Relaxed structures: Cr2MoAu12

In Cr2MoAu12, every Au atom was replaced by Cu, Zn or Ag. Each began in the structure of Cr2MoAu12, and the atoms and the lattice relaxed within its symmetry.

Cr2MoAu12 (I4/m), spin-polarized, relaxed in PBEsol (VASP):
{"group": "I4/m", "cell": {"a": 6.413, "c": 12.007}, "sites": [["Au", "8h", 0.107, 0.7056, 0.5], ["Au", "16i", 0.1012, 0.7032, 0.1667], ["Cr", "4e", 0, 0, 0.334], ["Mo", "2a", 0, 0, 0]]}

Cr2MoAg12 (I4/m), spin-polarized, relaxed in r2SCAN (VASP) (doubtful):
{"group": "I4/m", "cell": {"a": 6.514, "c": 12.224}, "sites": [["Ag", "8h", 0.0989, 0.702, 0.5], ["Ag", "16i", 0.1016, 0.7002, 0.1669], ["Cr", "4e", 0, 0, 0.3327], ["Mo", "2a", 0, 0, 0]]}

Cr2MoZn12 (I4/m), held on the lattice of Cr2MoAu12, spin-polarized, relaxed in PBEsol (VASP):
{"group": "I4/m", "cell": {"a": 6.413, "c": 12.007}, "sites": [["Cr", "4e", 0, 0, 0.3344], ["Mo", "2a", 0, 0, 0], ["Zn", "8h", 0.1539, 0.7371, 0.5], ["Zn", "16i", 0.0751, 0.7026, 0.1669]]}
